Relaxed structures: RuCoNi2Ge4

One point defect at a time was put into RuCoNi2Ge4: Co vacancy (site 1 of 2); Co vacancy (site 2 of 2). The perfect cell has 32 atoms. Its lattice was held, and the atoms relaxed.

RuCoNi2Ge4 (Pm), relaxed in PBEsol:
{"group": "Pm", "cell": {"a": 8.216, "b": 3.175, "c": 8.254, "beta": 95.76}, "sites": [["Co", "1a", 0.4, 0, 0.5968], ["Co", "1a", 0.5941, 0, 0.8981], ["Ge", "1a", 0.125, 0, 0.6814], ["Ge", "1a", 0.1912, 0, 0.1239], ["Ge", "1a", 0.6203, 0, 0.1776], ["Ge", "1a", 0.6877, 0, 0.6283], ["Ge", "1b", 0.3089, 0.5, 0.3902], ["Ge", "1b", 0.3835, 0.5, 0.8065], ["Ge", "1b", 0.802, 0.5, 0.8872], ["Ge", "1b", 0.8832, 0.5, 0.3097], ["Ni", "1a", 0.0943, 0, 0.3985], ["Ni", "1a", 0.9026, 0, 0.0975], ["Ni", "1b", 0.4049, 0.5, 0.0962], ["Ni", "1b", 0.9063, 0.5, 0.5976], ["Ru", "1b", 0.0944, 0.5, 0.9056], ["Ru", "1b", 0.6016, 0.5, 0.4047]]}

A neutral Co vacancy (site 1 of 2) in RuCoNi2Ge4 (Pm), 32-atom cell, relaxed in PBEsol:
31
Lattice="0 -6.3505 0 8.2159 0 -0.0886 -0.7397 3.1753 8.2207" pbc="T T T"
Ni 7.377 -4.763 0.718
Ni 7.359 -1.588 0.709
Ni 3.269 -3.164 0.751
Ni 3.269 -0.011 0.751
Ge 1.518 -4.763 0.988
Ge 1.496 -1.588 1.049
Ge 4.948 -4.763 1.438
Ge 4.973 -1.588 1.392
Ge 7.019 -3.173 2.452
Ge 7.019 -0.002 2.452
Ni 0.477 -4.763 3.235
Ge 2.245 -3.218 3.265
Ru 4.63 -3.137 3.279
Ni 0.469 -1.588 3.266
Ge 2.245 0.043 3.265
Ru 4.63 -0.039 3.279
Ni 6.978 -3.076 4.815
Ni 6.978 -0.099 4.815
Co 2.851 -1.588 4.886
Ge 5.145 -1.588 5.134
Ge 5.086 1.588 5.083
Ge 0.31 1.588 5.526
Ge 0.563 -1.588 5.587
Ge 2.612 -3.201 6.59
Ge 2.612 0.026 6.59
Ge 5.961 -3.182 7.219
Ge 5.961 0.007 7.219
Co 4.206 1.588 7.316
Ru 0.158 -3.207 7.405
Co 4.252 -1.588 7.365
Ru 0.158 0.032 7.405

A neutral Co vacancy (site 2 of 2) in RuCoNi2Ge4 (Pm), 32-atom cell, spin-polarized, relaxed in PBEsol:
31
Lattice="0 -6.3505 0 8.2159 0 -0.0886 -0.7397 3.1753 8.2207" pbc="T T T"
Ni 7.341 -4.763 0.718
Ni 7.335 -1.588 0.732
Ni 3.262 -3.16 0.765
Ni 3.262 -0.016 0.765
Ge 1.477 -4.763 0.986
Ge 1.48 -1.588 1.017
Ge 4.998 -1.588 1.307
Ge 4.96 -4.763 1.4
Ge 7.016 -3.173 2.476
Ge 7.016 -0.002 2.476
Ge 2.244 -3.175 3.178
Ge 2.244 0 3.178
Ni 0.47 -4.763 3.253
Ru 4.633 -3.16 3.258
Ni 0.491 -1.588 3.285
Ru 4.633 -0.016 3.258
Ni 7.004 -3.132 4.838
Ni 7.004 -0.043 4.838
Co 2.839 -1.588 4.875
Co 2.84 1.588 4.869
Ge 5.173 -1.588 5.101
Ge 5.177 1.588 5.094
Ge 0.556 -1.588 5.629
Ge 0.51 1.588 5.578
Ge 2.606 -3.215 6.611
Ge 2.606 0.04 6.611
Ge 5.903 -3.238 7.232
Ge 5.903 0.062 7.232
Co 4.219 -1.588 7.33
Ru 0.101 -3.2 7.445
Ru 0.101 0.025 7.445
